Relaxed structures: TiC

The outermost plane of Ti on both faces of a (001) film of TiC was replaced by V, Zr or Nb. The film has 10 atoms in its cell. They relaxed, at the in-plane lattice that an earlier step gave it.

A (001) film of TiC, about 11 Å thick, relaxed in PBEsol (GPAW):
10
Lattice="3.0354 0 0 0 3.0354 0 0 0 21.5894" pbc="T T F"
C 0 0 6.454
Ti 1.518 1.518 6.562
C 1.518 1.518 8.633
Ti 0 0 8.658
C 0 0 10.795
Ti 1.518 1.518 10.795
Ti 0 0 12.931
C 1.518 1.518 12.956
Ti 1.518 1.518 15.027
C 0 0 15.136

A (001) film of TiC, about 11 Å thick, with V for the outermost Ti, relaxed in PBEsol (GPAW):
10
Lattice="3.0354 0 0 0 3.0354 0 0 0 21.6583" pbc="T T F"
C 0 0 6.572
V 1.518 1.518 6.74
C 1.518 1.518 8.643
Ti 0 0 8.734
C 0 0 10.829
Ti 1.518 1.518 10.829
Ti 0 0 12.925
C 1.518 1.518 13.016
V 1.518 1.518 14.918
C 0 0 15.086

A (001) film of TiC, about 11 Å thick, with Zr for the outermost Ti, relaxed in PBEsol (GPAW):
10
Lattice="3.0354 0 0 0 3.0354 0 0 0 21.6583" pbc="T T F"
C 0 0 6.387
Zr 1.518 1.518 6.446
Ti 0 0 8.705
C 1.518 1.518 8.671
C 0 0 10.829
Ti 1.518 1.518 10.829
Ti 0 0 12.953
C 1.518 1.518 12.988
Zr 1.518 1.518 15.212
C 0 0 15.271

A (001) film of TiC, about 11 Å thick, with Nb for the outermost Ti, relaxed in PBEsol (GPAW):
10
Lattice="3.0354 0 0 0 3.0354 0 0 0 21.6583" pbc="T T F"
C 0 0 6.433
Nb 1.518 1.518 6.616
C 1.518 1.518 8.644
Ti 0 0 8.749
C 0 0 10.829
Ti 1.518 1.518 10.829
Ti 0 0 12.909
C 1.518 1.518 13.014
Nb 1.518 1.518 15.042
C 0 0 15.226
